Crystal record: Au3Ag4 (Immm)

The starting structure is a calculated one from the Alexandria database (agm005533526).

r2SCAN: meta-GGA DFT (our DFT code), gave the structure
PBEsol: plane-wave DFT (our DFT code), relaxed for itself
MACE-MPA-0: machine-learned potential, relaxed for itself

Computing times, on virtual CPUs of a shared AMD EPYC server
Method | k-points | One run
r2SCAN (our DFT code) | 12×12×12 | 1.8 min on 2 CPUs
r2SCAN (VASP) | 12×12×12 | not given
PBEsol (our DFT code) | 12×12×12 | 78 s on 2 CPUs
HSE06 (our DFT code) | 11×11×11 | 75 s on 16 CPUs
HSE12s (our DFT code) | 11×11×11 | 77 s on 16 CPUs
MACE-MPA-0 | n/a | under 1 s on 1 CPU
One run is the wall time to compute the 7-atom cell from scratch, at fixed geometry with those k-points, plus any analysis of its bands, orbitals and charges, which differs between methods.

The density of states is a broadened average over interpolated bands, and can be 20% or more from the value at the Fermi level itself.

The crystal is orthorhombic (Immm). Its primitive cell in fractional coordinates:
a, b, c = 2.91, 4.114, 10.461 Å; α, β, γ = 101.34°, 98°, 90°
Ag 0.7144 0.7144 0.4289
Ag 0.2856 0.2856 0.5711
Ag 0.5715 0.5715 0.143
Ag 0.4285 0.4285 0.857
Au 0 0 0
Au 0.8567 0.8567 0.7134
Au 0.1433 0.1433 0.2866

Formation energy (eV/atom): r2SCAN gives −0.073, PBEsol gives −0.055, MACE-MPA-0 gives −0.053
Volume per atom (Å³): r2SCAN gives 17.37, PBEsol gives 16.76, MACE-MPA-0 gives 17.98
Bulk modulus (GPa): PBEsol gives 143, MACE-MPA-0 gives 100
Density of states at E_F (states/eV per atom): r2SCAN gives 0.25, PBEsol gives 0.27
Shear modulus (GPa): PBEsol gives 35, MACE-MPA-0 gives 26
Debye temperature from elasticity (K): PBEsol gives 205, MACE-MPA-0 gives 180
Highest phonon at Γ (cm⁻¹): PBEsol gives 164, MACE-MPA-0 gives 137

It has no band gap in r2SCAN. It has none in HSE06 or HSE12s either.

At 0 K, PBEsol finds no imaginary vibration at the zone centre.